Relaxed structures: Nb6VPt

One point defect at a time was put into Nb6VPt: V vacancy; Nb-on-Pt antisite. The perfect cell has 32 atoms. Its lattice was held, and the atoms relaxed.

A neutral V vacancy in Nb6VPt (I4/mmm), 32-atom cell, relaxed in r2SCAN:
{"group": "I4/mmm", "cell": {"a": 6.5, "c": 25.842}, "sites": [["Nb", "4e", 0, 0, 0.1233], ["Nb", "4e", 0, 0, 0.3767], ["Nb", "8g", 0, 0.5, 0.1261], ["Nb", "16m", 0.2481, 0.2481, 0.0611], ["Nb", "16m", 0.2498, 0.2498, 0.1876], ["Pt", "4c", 0, 0.5, 0], ["Pt", "4e", 0, 0, 0.2497], ["V", "2b", 0, 0, 0.5], ["V", "4d", 0, 0.5, 0.25]]}

A neutral V vacancy in Nb6VPt (I4/mmm), 32-atom cell, relaxed in PBEsol:
{"group": "I4/mmm", "cell": {"a": 6.451, "c": 25.601}, "sites": [["Nb", "4e", 0, 0, 0.123], ["Nb", "4e", 0, 0, 0.3767], ["Nb", "8g", 0, 0.5, 0.126], ["Nb", "16m", 0.2485, 0.2485, 0.0611], ["Nb", "16m", 0.2497, 0.2497, 0.1875], ["Pt", "4c", 0, 0.5, 0], ["Pt", "4e", 0, 0, 0.2498], ["V", "2b", 0, 0, 0.5], ["V", "4d", 0, 0.5, 0.25]]}

A neutral Nb-on-Pt antisite in Nb6VPt (I4/mmm), 32-atom cell, relaxed in r2SCAN:
{"group": "I4/mmm", "cell": {"a": 6.5, "c": 25.842}, "sites": [["Nb", "2a", 0, 0, 0], ["Nb", "4e", 0, 0, 0.128], ["Nb", "4e", 0, 0, 0.3737], ["Nb", "8g", 0, 0.5, 0.1232], ["Nb", "16m", 0.2489, 0.2489, 0.062], ["Nb", "16m", 0.2492, 0.2492, 0.3117], ["Pt", "2b", 0, 0, 0.5], ["Pt", "4d", 0, 0.5, 0.25], ["V", "4c", 0, 0.5, 0], ["V", "4e", 0, 0, 0.25]]}

A neutral Nb-on-Pt antisite in Nb6VPt (I4/mmm), 32-atom cell, relaxed in PBEsol:
{"group": "I4/mmm", "cell": {"a": 6.451, "c": 25.601}, "sites": [["Nb", "2a", 0, 0, 0], ["Nb", "4e", 0, 0, 0.1281], ["Nb", "4e", 0, 0, 0.374], ["Nb", "8g", 0, 0.5, 0.1233], ["Nb", "16m", 0.2488, 0.2488, 0.0621], ["Nb", "16m", 0.2491, 0.2491, 0.3116], ["Pt", "2b", 0, 0, 0.5], ["Pt", "4d", 0, 0.5, 0.25], ["V", "4c", 0, 0.5, 0], ["V", "4e", 0, 0, 0.2502]]}
